Sc6YGa3N10 (Amm2)

This crystal was modelled from Sc3In2N5 (I4/mmm; itself made from ScN by substitution) by replacing In by Ga, then replacing 25% of the Ga by Y in an ordered pattern.

How was it computed?
PBEsol: plane-wave DFT (Quantum ESPRESSO), gave the structure
PET-MAD-S 1.6: machine-learned potential, relaxed for itself

Computing times, on virtual CPUs of a shared server
Method | k-points | One run
PBEsol (Quantum ESPRESSO) | 5×5×5 | 7.2 min on 8 CPUs
PET-MAD-S 1.6 | n/a | under 1 s on 1 CPU
One run is the wall time to compute the 20-atom cell from scratch, at fixed geometry with those k-points, plus any analysis of its bands, orbitals and charges, which differs between methods.

A machine-learned potential finds that this structure, once disturbed, distorts and gains at least 8 meV per atom.

What does the calculation predict?
Band gap (eV): PBEsol gives 0.13
Formation energy (eV/atom): PBEsol gives −1.427, PET-MAD-S 1.6 gives −1.522
Volume per atom (Å³): PBEsol gives 11.06, PET-MAD-S 1.6 gives 11.19

The PBEsol gap is so narrow that the bands may be crossed or inverted.

What is known of its stability?
At 0 K, PET-MAD-S 1.6 finds it unstable, with imaginary vibration at the zone centre (down to 159i cm⁻¹).

Where are the atoms?
The crystal is orthorhombic (Amm2). Its primitive cell in extended XYZ format, in Å:
20
Lattice="0 3.1723 -3.1723 0 -3.1738 -3.1738 -10.9889 1.5869 1.5869" pbc="T T T"
N -8.85 1.586 -1.586
N -8.754 -1.587 -1.587
N -6.541 0 0
N -6.532 -0.001 -3.173
N -4.277 1.586 -1.586
N -4.518 -1.587 -1.587
N -2.245 0 0
N -2.269 -0.001 -3.173
N -0.041 -1.587 -1.587
N -10.986 -0.001 -3.173
Sc -0.014 0 0
Sc -0.018 -0.001 -3.173
Sc -8.775 0 0
Sc -8.77 -0.001 -3.173
Sc -2.21 1.586 -1.586
Sc -2.291 -1.587 -1.587
Y -6.472 1.586 -1.586
Ga -6.581 -1.587 -1.587
Ga -4.377 0 0
Ga -4.378 -0.001 -3.173